ZrW4Se10 (P-3m1)

This crystal was built from HfSn4Se10 (P-3m1; itself made from SnSe2 by substitution) by replacing Sn by W, then replacing Hf by Zr.

How was it computed?
We optimised the atoms and lattice with plane-wave r2SCAN+rVV10 in VASP, keeping the symmetry. We then ran the hybrid HSE06 (VASP) on the result. For comparison we relaxed it with rev-vdW-DF2 (VASP).

Computing times, on virtual CPUs of a shared Intel Xeon server
Method | k-points | One run
r2SCAN+rVV10 (VASP) | 11×11×1 | 2.6 min on 8 CPUs
rev-vdW-DF2 (VASP) | 11×11×1 | 2.4 min on 6 CPUs
MGGAC (VASP) | 11×11×1 | 5.2 min on 2 CPUs
rSCAN (VASP) | 11×11×1 | 41 min on 2 CPUs
HSE06 (VASP) | 10×10×1 | 35 min on 16 CPUs
One run is the wall time to compute the 15-atom cell from scratch, at fixed geometry with those k-points, plus any analysis of its bands, orbitals and charges, which differs between methods. HSE06 (VASP) takes its exact exchange from every second k-point along each axis.

A machine-learned potential finds that this structure, once disturbed, distorts and gains at least 138 meV per atom. HSE06 tends to make a metal's bands too wide and its moments too large, so a GGA is often nearer to measurement. The density of states is a broadened average over interpolated bands, and can be 20% or more from the value at the Fermi level itself. The k-mesh alone can make changes of about 3% in the density of states, so its trend here is hardly resolved.

Where are the atoms?
{"space_group": "P-3m1 (No. 164)", "abc_angstrom": [3.442, 3.442, 31.489], "angles": [90, 90, 120], "sites": [["Se", "2d", 0.6667, 0.3333, 0.1498], ["Se", "2d", 0.3333, 0.6667, 0.055], ["Se", "2d", 0.6667, 0.3333, 0.3492], ["Se", "2d", 0.3333, 0.6667, 0.2522], ["Se", "2d", 0.3333, 0.6667, 0.4516], ["W", "2c", 0, 0, 0.2009], ["W", "2c", 0, 0, 0.4004], ["Zr", "1a", 0, 0, 0]]}

What does the calculation predict?
Property | Method and value
Formation energy (eV/atom) | r2SCAN+rVV10 gives −0.516, rev-vdW-DF2 gives −0.461
Volume per atom (Å³) | r2SCAN+rVV10 gives 21.53, rev-vdW-DF2 gives 21.15
Density of states within 0.4 eV of E_F (states/eV per atom) | r2SCAN+rVV10 gives 0.42, HSE06 gives 0.31, rev-vdW-DF2 gives 0.46

It has no band gap in r2SCAN+rVV10, and the states at the Fermi level are mainly W d and Se p. It has none in HSE06 either. The tight-binding model GFN1-xTB disagrees on the volume per atom, giving 19.18 Å³.